Relaxed structures: Ti2Co3Ir

Shear strain was applied to Ti2Co3Ir between [11-20] and [0001]. The strain is the decrease of the right angle between them, in hundredths of a radian. Indices refer to the conventional cell of the ordered crystal (R-3m). On the cubic axes of the simpler crystal in which Ir and Co aren't told apart, [0001] is of the type <111> and [11-20] is of the type <110>. Only the atoms relaxed in the strained cells.

Ti2Co3Ir (R-3m), +1.12% shear strain between [11-20] and [0001], relaxed in r2SCAN (VASP):
{"group": "P-1", "cell": {"a": 4.69, "b": 4.69, "c": 4.846, "alpha": 89.73, "beta": 61.37, "gamma": 60.0}, "sites": [["Co", "1b", 0, 0, 0.5], ["Co", "1f", 0.5, 0, 0.5], ["Co", "1g", 0, 0.5, 0.5], ["Ir", "1d", 0.5, 0, 0], ["Ti", "2i", 0.2583, 0.6211, 0.8619]]}

Ti2Co3Ir (R-3m), +1.12% shear strain between [11-20] and [0001], relaxed in PBEsol (VASP):
{"group": "P-1", "cell": {"a": 4.669, "b": 4.669, "c": 4.815, "alpha": 89.73, "beta": 61.3, "gamma": 60.0}, "sites": [["Co", "1b", 0, 0, 0.5], ["Co", "1f", 0.5, 0, 0.5], ["Co", "1g", 0, 0.5, 0.5], ["Ir", "1d", 0.5, 0, 0], ["Ti", "2i", 0.2565, 0.622, 0.8646]]}

Ti2Co3Ir (R-3m), +2.25% shear strain between [11-20] and [0001], relaxed in r2SCAN (VASP):
{"group": "P-1", "cell": {"a": 4.69, "b": 4.69, "c": 4.824, "alpha": 89.46, "beta": 61.53, "gamma": 60.0}, "sites": [["Co", "1b", 0, 0, 0.5], ["Co", "1f", 0.5, 0, 0.5], ["Co", "1g", 0, 0.5, 0.5], ["Ir", "1d", 0.5, 0, 0], ["Ti", "2i", 0.2578, 0.6216, 0.8619]]}

Ti2Co3Ir (R-3m), +2.25% shear strain between [11-20] and [0001], relaxed in PBEsol (VASP):
{"group": "P-1", "cell": {"a": 4.669, "b": 4.669, "c": 4.793, "alpha": 89.46, "beta": 61.46, "gamma": 60.0}, "sites": [["Co", "1b", 0, 0, 0.5], ["Co", "1f", 0.5, 0, 0.5], ["Co", "1g", 0, 0.5, 0.5], ["Ir", "1d", 0.5, 0, 0], ["Ti", "2i", 0.2561, 0.6224, 0.8646]]}

Ti2Co3Ir (R-3m), +3.38% shear strain between [11-20] and [0001], relaxed in r2SCAN (VASP):
{"group": "P-1", "cell": {"a": 4.69, "b": 4.69, "c": 4.802, "alpha": 89.19, "beta": 61.7, "gamma": 60.01}, "sites": [["Co", "1b", 0, 0, 0.5], ["Co", "1f", 0.5, 0, 0.5], ["Co", "1g", 0, 0.5, 0.5], ["Ir", "1d", 0.5, 0, 0], ["Ti", "2i", 0.2574, 0.6221, 0.8619]]}

Ti2Co3Ir (R-3m), +3.38% shear strain between [11-20] and [0001], relaxed in PBEsol (VASP):
{"group": "P-1", "cell": {"a": 4.669, "b": 4.669, "c": 4.771, "alpha": 89.19, "beta": 61.63, "gamma": 60.01}, "sites": [["Co", "1b", 0, 0, 0.5], ["Co", "1f", 0.5, 0, 0.5], ["Co", "1g", 0, 0.5, 0.5], ["Ir", "1d", 0.5, 0, 0], ["Ti", "2i", 0.2557, 0.6229, 0.8646]]}
